Trigonal Sr2PtLi from first principles

Sr2PtLi was modelled from Sr2PtZn (R3m) by replacing Zn by Li.

How was it computed?
Our DFT code relaxed the cell in r2SCAN, with our DFT code's soft PAW datasets, plane waves to 500 eV, Gaussian smearing of 0.1 eV. A copy was also relaxed with the hybrid HSE06 (our DFT code), PBEsol (our DFT code) and the machine-learned potential PET-MAD-S 1.6.

Computing times, on virtual CPUs of a shared AMD EPYC server
Method | k-points | One run
r2SCAN (our DFT code) | 10×10×10 | 94 s on 1 CPU
r2SCAN (VASP) | 10×10×10 | not given
PBEsol (our DFT code) | 10×10×10 | 49 s on 1 CPU
r2SCAN+SOC (our DFT code) | 10×10×10 | 3.5 min on 1 CPU
rMS-RPBEl (VASP) | 10×10×10 | not given
HSE06 (our DFT code) | 8×8×8 | 72 s on 6 CPUs
PET-MAD-S 1.6 | n/a | under 1 s on 1 CPU
One run is the wall time to compute the 4-atom cell from scratch, at fixed geometry with those k-points, plus any analysis of its bands, orbitals and charges, which differs between methods.

The Fermi velocity is from interpolated bands, which at times puts it 10 to 20% too low. HSE06 tends to make a metal's bands too wide and its moments too large, so a GGA is often nearer to measurement. The density of states is a broadened average over interpolated bands, and can be 20% or more from the value at the Fermi level itself.

Where are the atoms?
The crystal is trigonal (R3m). Its primitive cell in POSCAR format:
Sr2PtLi
1.0
-4.4037 0 0
2.2018 -3.8137 0
2.2018 1.2712 7.8036
Li Sr Pt
1 2 1
Direct
0.4955 0.2478 0.7433
0.9981 0.999 0.9971
0.6594 0.8297 0.4892
0.1626 0.5813 0.7438

What does the calculation predict?
Property | Method and value
Formation energy (eV/atom) | r2SCAN gives −0.531, HSE06 gives −0.525, PBEsol gives −0.453, PET-MAD-S 1.6 gives −0.552
Volume per atom (Å³) | r2SCAN gives 32.76, HSE06 gives 33.12, PBEsol gives 31.44, PET-MAD-S 1.6 gives 32.91
Bulk modulus (GPa) | PET-MAD-S 1.6 gives 24
Density of states at E_F (states/eV per atom) | r2SCAN gives 0.64, HSE06 gives 0.56, PBEsol gives 0.66
Highest phonon at Γ (cm⁻¹) | PBEsol gives 416, PET-MAD-S 1.6 gives 397
Mean Fermi velocity (10⁵ m/s) | r2SCAN gives 4.4, HSE06 gives 5.1, PBEsol gives 4.1

It has no band gap in r2SCAN. It has none in HSE06 either.

What is known of its stability?
At 0 K, PBEsol finds no imaginary vibration at the zone centre.